Relaxed structures from a DFT study of B on Ti's site in TiO2 (I41/amd)

They can include metastable forms and reference structures, such as a clean host or a free molecule. Learned potentials proposed many of the starting structures, and made any amorphous part.

A periodic cell (BO48Ti23, charge +2, net moment 1 μB), relaxed in DD-RSH-CAM:
72
Lattice="0 0 9.58 -7.5551 7.5551 0 -9.4438 -1.8888 4.79" pbc="T T T"
Ti -3.816 2.887 1.184
Ti -7.519 6.274 1.275
O -5.653 2.8 1.642
O -9.358 6.671 1.628
O -7.544 2.746 3.208
O -3.743 2.806 3.171
O -7.53 6.518 3.203
O -11.265 6.613 3.16
Ti -5.597 -0.944 3.583
Ti -5.656 2.82 3.623
Ti -9.448 2.966 3.624
Ti -9.399 6.698 3.601
O -9.371 0.792 3.839
O -5.61 0.933 4.018
O -1.798 0.97 3.996
O -13.164 4.729 4.008
O -5.642 4.712 4.012
O -9.393 4.691 4.073
O -9.456 0.167 4.951
O -5.591 -0.958 5.535
O -9.584 2.723 5.647
O -5.612 2.845 5.559
O -13.317 2.87 5.558
O -9.463 6.612 5.562
Ti -5.619 0.928 5.973
Ti -1.908 0.978 5.997
Ti -13.221 4.749 5.984
Ti -5.617 4.712 5.965
Ti -9.471 4.803 6.061
O -7.369 0.89 6.42
O -3.715 0.968 6.427
O -11.354 1.264 6.419
O -11.323 4.717 6.442
O -7.544 4.697 6.434
O -15.125 4.782 6.405
B -10.06 1.741 6.48
O -9.524 1.271 7.675
O -1.817 0.93 7.924
O -5.587 0.955 8.022
O -9.424 4.731 7.973
O -5.657 4.739 7.957
O -13.211 4.753 7.954
Ti -7.488 0.934 8.185
Ti -7.51 4.585 8.343
Ti -11.383 0.998 8.433
Ti -3.744 0.974 8.408
Ti -15.084 4.735 8.388
Ti -11.345 4.754 8.419
O -7.587 -0.916 8.751
O -7.517 2.8 8.789
O -3.736 2.856 8.828
O -11.281 6.628 8.83
O -11.371 2.869 8.866
O -7.514 6.645 8.989
O -15.03 4.727 10.317
O -7.585 0.911 10.368
O -11.278 0.956 10.356
O -3.671 0.986 10.364
O -7.541 4.59 10.397
O -11.269 4.745 10.384
Ti -7.432 -0.95 10.718
Ti -7.546 2.658 10.836
Ti -11.315 2.88 10.811
Ti -11.255 6.657 10.773
O -9.393 -1.074 11.121
O -5.592 -0.901 11.17
O -13.194 2.847 11.223
O -9.431 2.833 11.281
O -7.492 -0.994 12.691
O -11.304 2.82 12.793
Ti -9.37 -1.158 12.935
Ti -13.214 2.864 13.186

A periodic cell (BO48Ti23, charge +1), relaxed in DD-RSH-CAM:
72
Lattice="0 0 9.58 -7.5551 7.5551 0 -9.4438 -1.8888 4.79" pbc="T T T"
Ti -3.793 2.879 1.182
Ti -7.526 6.312 1.267
O -5.657 2.81 1.636
O -9.366 6.658 1.635
O -7.533 2.794 3.191
O -3.743 2.812 3.171
O -7.534 6.525 3.214
O -11.268 6.598 3.165
Ti -5.611 -0.933 3.591
Ti -5.643 2.833 3.608
Ti -9.431 2.878 3.637
Ti -9.407 6.661 3.633
O -9.405 0.883 3.925
O -5.595 0.943 4.013
O -1.806 0.955 4.007
O -13.18 4.738 4.01
O -5.626 4.725 4.016
O -9.4 4.669 4.086
O -9.541 0.32 5.214
O -5.585 -0.952 5.544
O -13.323 2.879 5.549
O -9.585 2.689 5.602
O -5.599 2.853 5.555
O -9.446 6.596 5.569
Ti -5.596 0.94 5.978
Ti -1.893 0.969 5.992
Ti -13.22 4.745 5.987
Ti -9.474 4.713 6.024
Ti -5.624 4.71 5.966
B -9.968 1.414 6.218
O -7.331 0.941 6.418
O -3.7 0.973 6.437
O -11.399 1.246 6.413
O -11.321 4.705 6.435
O -7.549 4.674 6.425
O -15.124 4.798 6.422
O -9.513 1.097 7.573
O -1.834 0.938 7.943
O -5.582 0.943 8.024
O -9.418 4.745 7.972
O -13.206 4.75 7.957
O -5.671 4.756 7.953
Ti -7.524 0.928 8.173
Ti -7.525 4.606 8.342
Ti -11.341 0.996 8.374
Ti -3.751 0.969 8.413
Ti -15.087 4.749 8.393
Ti -11.33 4.742 8.413
O -7.588 -0.915 8.762
O -7.551 2.804 8.774
O -11.321 2.858 8.842
O -3.744 2.863 8.822
O -11.279 6.62 8.834
O -7.514 6.751 9.025
O -7.561 0.918 10.349
O -11.279 0.952 10.336
O -15.061 4.738 10.331
O -3.684 0.975 10.371
O -7.541 4.616 10.37
O -11.274 4.732 10.373
Ti -7.443 -0.941 10.752
Ti -7.538 2.674 10.82
Ti -11.303 2.849 10.805
Ti -11.253 6.641 10.777
O -9.394 -0.994 11.193
O -5.597 -0.913 11.178
O -13.199 2.846 11.212
O -9.424 2.788 11.259
O -7.487 -0.955 12.71
O -11.321 2.848 12.766
Ti -9.401 -0.989 13.025
Ti -13.204 2.869 13.176

A periodic cell (BO48Ti23, net moment 1 μB), relaxed in DD-RSH-CAM:
72
Lattice="0 0 9.58 -7.5551 7.5551 0 -9.4438 -1.8888 4.79" pbc="T T T"
Ti -3.884 2.8 1.147
Ti -7.584 6.545 1.23
O -9.491 6.539 1.644
O -5.762 2.815 1.662
O -7.618 2.824 3.189
O -7.59 6.546 3.184
O -11.354 6.621 3.176
O -3.905 2.855 3.263
Ti -5.694 -0.97 3.593
Ti -5.782 2.878 3.624
Ti -9.476 6.625 3.595
Ti -9.472 2.814 3.695
O -5.672 0.949 4.024
O -1.848 0.967 3.981
O -13.219 4.712 4.014
O -5.721 4.747 4.033
O -9.526 4.672 4.076
O -9.244 1.01 4.532
O -13.293 2.829 5.541
O -9.48 -1.143 5.624
O -5.665 -0.955 5.561
O -5.626 2.87 5.566
O -9.428 6.635 5.55
O -9.15 2.883 5.696
Ti -5.567 0.954 5.904
B -8.806 1.496 5.857
Ti -1.802 1.008 5.984
Ti -13.225 4.702 5.991
Ti -9.407 4.786 6.023
Ti -5.646 4.756 5.991
O -7.471 1.113 6.279
O -11.619 0.883 6.431
O -3.733 0.937 6.435
O -15.114 4.674 6.432
O -11.327 4.676 6.408
O -7.52 4.829 6.423
O -9.397 1.109 7.313
O -5.666 0.877 7.926
O -1.837 1.013 8.022
O -13.221 4.721 7.96
O -9.436 4.721 7.952
O -5.658 4.676 7.959
Ti -11.568 0.934 8.225
Ti -7.418 0.947 8.303
Ti -3.694 0.9 8.394
Ti -15.137 4.747 8.366
Ti -11.332 4.679 8.371
Ti -7.54 4.727 8.376
O -7.672 -0.919 8.743
O -11.281 2.778 8.772
O -7.614 2.777 8.755
O -3.841 2.796 8.8
O -11.294 6.576 8.797
O -7.529 6.568 8.787
O -7.545 0.927 10.285
O -3.869 0.886 10.326
O -7.597 4.642 10.315
O -11.348 4.675 10.327
O -15.09 4.764 10.333
O -11.361 0.938 10.35
Ti -7.613 -0.931 10.788
Ti -11.323 2.773 10.776
Ti -7.608 2.792 10.761
Ti -11.367 6.565 10.776
O -5.698 -0.97 11.223
O -9.441 -0.886 11.208
O -13.205 2.864 11.218
O -9.468 2.756 11.27
O -7.587 -0.919 12.781
O -11.326 2.712 12.793
Ti -13.226 2.811 13.185
Ti -9.42 -0.95 13.43

A periodic cell (BO48Ti23, charge -1), relaxed in DD-RSH-CAM:
72
Lattice="0 0 9.58 -7.5551 7.5551 0 -9.4438 -1.8888 4.79" pbc="T T T"
Ti -3.805 2.836 1.207
Ti -7.544 6.584 1.216
O -9.431 6.654 1.599
O -5.723 2.828 1.671
O -11.337 6.636 3.137
O -3.841 2.84 3.239
O -7.601 2.862 3.181
O -7.542 6.654 3.181
Ti -5.657 -0.959 3.584
Ti -5.721 2.833 3.601
Ti -9.444 6.636 3.595
O -9.451 0.96 3.72
Ti -9.477 2.806 3.7
O -5.683 0.938 4.035
O -1.921 0.992 4.009
O -13.213 4.723 4.013
O -9.462 4.811 3.976
O -5.694 4.716 4.052
O -9.429 2.964 5.497
O -9.451 6.674 5.535
O -5.613 -0.963 5.551
O -13.273 2.845 5.552
O -5.757 2.807 5.601
O -9.291 -0.811 5.699
Ti -9.441 4.714 5.944
Ti -5.627 0.911 5.974
Ti -1.872 0.973 5.972
Ti -13.205 4.701 5.991
Ti -5.676 4.689 6.014
O -7.549 0.7 6.416
O -11.506 0.967 6.446
O -3.792 0.954 6.413
O -15.096 4.735 6.441
O -11.335 4.728 6.416
O -7.56 4.788 6.444
B -8.81 0.163 6.536
O -9.34 0.619 7.731
O -5.683 0.984 7.956
O -1.903 0.954 7.968
O -13.212 4.671 7.962
O -5.689 4.731 7.975
O -9.444 4.764 7.973
Ti -11.395 0.94 8.239
Ti -3.739 0.95 8.397
Ti -15.092 4.721 8.402
Ti -11.312 4.701 8.38
Ti -7.582 4.801 8.392
Ti -7.483 0.99 8.461
O -11.258 2.803 8.77
O -7.613 2.841 8.806
O -3.796 2.84 8.807
O -11.345 6.615 8.794
O -7.469 -0.968 8.852
O -7.57 6.661 8.9
O -3.824 0.934 10.336
O -11.358 4.716 10.324
O -7.575 0.948 10.355
O -11.316 0.953 10.372
O -15.109 4.706 10.379
O -7.54 4.736 10.381
Ti -7.551 -0.996 10.791
Ti -11.3 2.783 10.772
Ti -7.617 2.847 10.813
Ti -11.329 6.597 10.759
O -9.437 -0.955 11.216
O -5.666 -0.954 11.201
O -13.244 2.806 11.206
O -9.461 2.888 11.154
O -11.354 2.85 12.739
O -7.539 -0.958 12.753
Ti -9.428 -0.772 13.174
Ti -13.222 2.827 13.163

A periodic cell (BO48Ti23, net moment 1 μB), relaxed in DD-RSH-CAM:
72
Lattice="0 0 9.58 -7.5551 7.5551 0 -9.4438 -1.8888 4.79" pbc="T T T"
Ti -3.818 2.844 1.214
Ti -7.538 6.566 1.25
O -9.432 6.665 1.6
O -5.739 2.829 1.682
O -11.338 6.65 3.139
O -7.625 2.804 3.192
O -3.841 2.844 3.24
O -7.545 6.66 3.179
Ti -5.642 -0.955 3.594
Ti -5.713 2.823 3.605
Ti -9.451 6.7 3.586
O -9.458 0.965 3.651
Ti -9.484 2.983 3.685
O -5.671 0.936 4.041
O -1.922 1.005 4.012
O -13.215 4.726 4.01
O -9.461 4.838 3.951
O -5.712 4.708 4.051
O -9.439 3.001 5.48
O -9.464 6.681 5.528
O -5.605 -0.963 5.555
O -13.276 2.85 5.554
O -5.747 2.804 5.606
O -9.286 -0.831 5.674
Ti -5.624 0.909 5.981
Ti -1.883 0.988 5.98
Ti -13.202 4.703 5.993
Ti -9.444 4.742 5.97
Ti -5.668 4.685 6.014
O -7.544 0.686 6.406
O -11.512 0.977 6.442
O -3.777 0.958 6.43
O -15.097 4.729 6.449
O -11.336 4.739 6.424
O -7.557 4.783 6.447
B -8.805 0.143 6.513
O -9.34 0.598 7.71
O -5.686 0.978 7.96
O -1.874 1.014 7.994
O -13.211 4.67 7.968
O -5.686 4.718 7.977
O -9.439 4.76 7.97
Ti -11.387 0.961 8.222
Ti -3.756 0.965 8.41
Ti -15.079 4.702 8.409
Ti -11.316 4.714 8.386
Ti -7.574 4.732 8.384
Ti -7.495 0.964 8.451
O -11.256 2.804 8.773
O -7.617 2.83 8.801
O -3.806 2.841 8.812
O -11.326 6.625 8.794
O -7.469 -0.972 8.858
O -7.568 6.652 8.877
O -3.84 0.939 10.342
O -11.371 4.725 10.324
O -7.611 0.942 10.351
O -11.282 0.953 10.383
O -15.09 4.701 10.38
O -7.535 4.735 10.375
Ti -7.538 -0.999 10.78
Ti -11.302 2.783 10.766
Ti -7.628 2.832 10.817
Ti -11.329 6.598 10.755
O -9.465 2.943 11.143
O -9.437 -1.041 11.227
O -5.678 -0.953 11.214
O -13.234 2.801 11.215
O -7.562 -0.907 12.776
O -11.337 2.821 12.754
Ti -9.422 -0.978 13.146
Ti -13.225 2.83 13.169
